Computed properties of Ba2CaMgN8 (C2)

This crystal was derived from BaCaN4 (C2) by replacing 50% of the Ca by Mg in an ordered pattern.

Our DFT code relaxed the cell in r2SCAN, with our DFT code's soft PAW datasets, plane waves to 500 eV, Gaussian smearing of 0.1 eV. A copy was also relaxed with the hybrid HSE06 (our DFT code), PBEsol (our DFT code) and the machine-learned potential PET-OMat-S.

Computing times, on virtual CPUs of a shared AMD EPYC server
Method | k-points | One run
r2SCAN (our DFT code) | 7×5×7 | 2.5 min on 1 CPU
PBEsol (our DFT code) | 7×5×7 | 1.9 min on 1 CPU
MS-PBEl (VASP) | 7×5×7 | not given
TPSS (VASP) | 7×5×7 | not given
HSE06 (our DFT code) | 7×5×7 | 2.2 min on 6 CPUs
PET-OMat-S | n/a | under 1 s on 1 CPU
One run is the wall time to compute the 12-atom cell from scratch, at fixed geometry with those k-points, plus any analysis of its bands, orbitals and charges, which differs between methods.

An atom moved by 0.9 Å as the cell relaxed, so its bonds may not be those that it was built with. HSE06 tends to make a metal's bands too wide and its moments too large, so a GGA is often nearer to measurement. The density of states is a broadened average over interpolated bands, and can be 20% or more from the value at the Fermi level itself.

The crystal is monoclinic (C2). Its primitive cell in extended XYZ format, in Å:
12
Lattice="0 4.4351 0 -6.5898 0 -0.2388 1.864 -2.2176 6.616" pbc="T T T"
N 0.503 0.783 4.283
N -2.745 -1.352 4.417
N -1.934 0.783 2.213
N -5.275 3.084 1.84
N -2.395 -0.179 1.618
N -5.76 2.229 1.081
N 0.964 -0.179 4.878
N -2.261 2.229 5.176
Mg -4.01 -0.462 3.129
Ca -0.715 2.514 3.248
Ba 1.84 -2.043 6.544
Ba -3.271 2.392 -0.048

Property | r2SCAN | HSE06 | PBEsol | PET-OMat-S
Formation energy (eV/atom) | −0.414 | −0.157 | −0.435 | −0.366
Volume per atom (Å³) | 15.95 | 16.44 | 15.50 | 16.57
Bulk modulus (GPa) | n/a | 37 | 44 | 42
Density of states within 0.4 eV of E_F (states/eV per atom) | 0.50 | 0.36 | 0.49 | n/a
Shear modulus (GPa) | n/a | 10 | 14 | 17
Debye temperature from elasticity (K) | n/a | 215 | 254 | 281

It has no band gap in r2SCAN, and the states at the Fermi level are mainly N p. It has none in HSE06 either.

At 0 K, r2SCAN finds no imaginary vibration at the zone centre.